Relaxed structures: Pb2TiSnO6

In Pb2TiSnO6, every Pb atom was replaced by Sr or Ba. Each began in the structure of Pb2TiSnO6, and the atoms and the lattice relaxed within its symmetry.

Ba2TiSnO6 (Pmm2), held on the lattice of Pb2TiSnO6, relaxed in PBEsol (GPAW):
{"group": "Pmm2", "cell": {"a": 3.994, "b": 7.933, "c": 4.138}, "sites": [["Ba", "2g", 0, 0.2558, 0.0454], ["O", "1a", 0, 0, 0.5388], ["O", "1b", 0, 0.5, 0.5315], ["O", "1c", 0.5, 0, 0.0374], ["O", "1d", 0.5, 0.5, 0.0149], ["O", "2h", 0.5, 0.2582, 0.5295], ["Sn", "1c", 0.5, 0, 0.5387], ["Ti", "1d", 0.5, 0.5, 0.5694]]}
